Crystal record: Ru5Ge2Si3 (P2/m)

Ru5Ge2Si3 was derived from Co5Ge2Si3 (P2/m; itself made from CoSi by substitution) by replacing Co by Ru.

The geometry is from PBEsol (VASP, 500 eV cutoff) under symmetry constraints. Values from the machine-learned potential MACE-MPA-0 follow a separate relaxation.

Computing times, on virtual CPUs of a shared Intel Xeon server
Method | k-points | One run
PBEsol (VASP) | 5×11×5 | 2.2 min on 2 CPUs
r2SCAN+rVV10 (VASP) | 5×11×5 | 4.8 min on 8 CPUs
MACE-MPA-0 | n/a | under 1 s on 1 CPU
One run is the wall time to compute the 10-atom cell from scratch, at fixed geometry with those k-points, plus any analysis of its bands, orbitals and charges, which differs between methods.

The density of states is a broadened average over interpolated bands, and can be 20% or more from the value at the Fermi level itself.

The crystal is monoclinic (P2/m). Its primitive cell in POSCAR format:
Ru5Ge2Si3
1.0
6.5938 0 -0.0157
0 2.9462 0
-0.0062 0 6.5993
Si Ru Ge
3 5 2
Direct
0.3029 0.5 0.1001
0.5 0.5 0.5
0.6971 0.5 0.8999
0 0 0
0.2086 0 0.3972
0.4046 0 0.8026
0.5954 0 0.1974
0.7914 0 0.6028
0.8993 0.5 0.2991
0.1007 0.5 0.7009

Property | PBEsol | MACE-MPA-0
Formation energy (eV/atom) | −0.537 | −0.473
Volume per atom (Å³) | 12.82 | 13.11
Bulk modulus (GPa) | n/a | 291
Density of states at E_F (states/eV per atom) | 0.17 | n/a

It has no band gap in PBEsol, and the states at the Fermi level are mainly Ru d.

At 0 K, MACE-MPA-0 finds no imaginary vibration in a supercell of 20 atoms.